CsTlTiBr6 (P3m1)

CsTlTiBr6 was derived from Tl2TiF6 (P-3m1) by replacing 50% of the Tl by Cs in an ordered pattern, then replacing F by Br.

Structure relaxed by PBEsol in the program VASP. Also run on that structure: the hybrid HSE06 (VASP) and r2SCAN (GPAW). Relaxed separately: the machine-learned potential PET-MAD-S 1.6.

Computing times, on virtual CPUs of a shared server
Method | k-points | One run
PBEsol (VASP) | 4×4×4 | not given
r2SCAN (GPAW) | 4×4×4 | 7.4 min on 6 CPUs
HSE06 (VASP) | 2×2×2 | not given
PET-MAD-S 1.6 | n/a | under 1 s on 1 CPU
One run is the wall time to compute the 9-atom cell from scratch, at fixed geometry with those k-points, plus any analysis of its bands, orbitals and charges, which differs between methods.

Spin-orbit coupling is left out of the properties listed below, though the crystal holds Tl. The formation energy's elemental references include the Br2 molecule.

Property | Method and value
Band gap (eV) | PBEsol gives 1.49, HSE06 gives 2.68, r2SCAN gives 1.81
Formation energy (eV/atom) | PBEsol gives −1.416, PET-MAD-S 1.6 gives −1.608
Volume per atom (Å³) | PBEsol gives 32.02, PET-MAD-S 1.6 gives 33.56
Bulk modulus (GPa) | PBEsol gives 10, PET-MAD-S 1.6 gives 11
Harmonic-mean electron mass (m_e) | PBEsol gives 1.826, r2SCAN gives 2.054
Harmonic-mean hole mass (m_e) | PBEsol gives 1.27, r2SCAN gives 1.29
Mean electronic permittivity | PBEsol gives 4.86

In PBEsol the gap is direct; the valence edge is mainly Br p; the conduction edge is mainly Ti d. Local-orbital PBE in the program CP2K disagrees on the volume per atom, giving 36.95 Å³.

At 0 K, PBEsol finds a vibration that is very soft or unstable, though PBEsol in the program GPAW finds no imaginary vibration at the zone centre.

The crystal is trigonal, P3m1 (No. 156), with a = 7.309 Å, c = 6.229 Å. Its sites are Br 3d (0.3236, 0.1618, 0.757), 3d (0.1610, 0.3219, 0.220); Ti 1a (0, 0, 0.978); Cs 1c (2/3, 1/3, 0.250); Tl 1b (1/3, 2/3, 0.843). Ti has 6 Br at 2.47 to 2.53 Å.